KTl2CrF6 (Fm-3m)

The starting structure is Materials Project mp-1205672.

VASP relaxed the atoms and the lattice in PBE+U, with PBE PAW potentials (F, K_sv, Cr_pv, Tl_d), a 520 eV cutoff, Gaussian smearing of 0.05 eV, U = 3.7 eV on Cr d and 5×5×5 k-points along the computed cell's own vectors. r2SCAN was run once at that geometry, with no U, from the same starting spins. Its potential for Cr has the 3p shell in the core. The spins are collinear and spin–orbit coupling is left out, so no moment has an orbital part. An atom's moment is the part within a sphere round it, so the atoms' moments needn't add up to the cell's. In a test, such moments on V to Ni lay typically 0.2 to 0.4 μB from measured ordered moments. In a test, a search of spin orders like the one below ended with antiparallel spins for three in four known antiferromagnets, and with parallel ones for seven in eight ferromagnets.

Computing times, on virtual CPUs of a shared Intel Xeon server
Method | k-points | Work | Runs | Total CPU time
PBE+U (VASP) | 5×5×5 | 1 cell of 10 atoms, relaxed | 5 | 3 h
r2SCAN (VASP) | 5×5×5 | 1 cell of 10 atoms, fixed geometry | 1 | 14 min
A total includes any relaxation, mostly from another method's geometry, and further runs for band edges, spin states, other properties or references, whose cells and meshes can differ.

A machine-learned potential finds that the relaxed structure, once disturbed, distorts and gains about 11 meV per atom or more. The PBE+U formation energy is against the pure elements, each relaxed by the same method but with no U on Cr. It includes the fitted corrections of Wang et al. (2021) that the Materials Project uses: −0.462 eV for each F and −1.999 eV for each Cr. In a test on known compounds, such values lay typically 0.05 eV per atom from measured enthalpies, and over 0.18 in one case of ten. It doesn't show whether the crystal is stable against other compounds.

Net spin moment of the 10-atom cell: PBE+U gives 3.00 μB, r2SCAN gives 3.00 μB
Formation energy: PBE+U gives −2.693 eV/atom
Volume: PBE+U gives 18.20 Å³ per atom

In PBE+U the state given has parallel spins, and a gap at the computed k-points. Its spins started with sizes of 4 μB on Cr. The crystal was first relaxed from a start with parallel spins, and two other patterns of signs were then tried at that geometry. The first state is the one given. The nearest other had antiparallel spins that cancel, and lay within 1 meV per atom of Cr of it, above or below. So small a difference leaves the true order open. The relaxation kept the symmetry of the atoms and their starting spins. Any distortions of under 0.02 Å were then averaged out.

The crystal is cubic (Fm-3m). Its 10-atom cell in fractional coordinates:
a, b, c = 6.361, 6.361, 6.361 Å; α, β, γ = 60°, 60°, 60°
F 0.7831 0.2169 0.2169
F 0.2169 0.7831 0.7831
F 0.2169 0.7831 0.2169
F 0.7831 0.2169 0.7831
F 0.2169 0.2169 0.7831
F 0.7831 0.7831 0.2169
K 0.5 0.5 0.5
Cr 0 0 0
Tl 0.25 0.25 0.25
Tl 0.75 0.75 0.75

Spin moments in μB, in the same order of atoms:
PBE+U: 0.00 0.00 0.00 0.00 0.00 0.00 0.00 2.91 0.00 0.00
r2SCAN: 0.01 0.01 0.01 0.01 0.01 0.01 0.00 2.86 0.00 0.00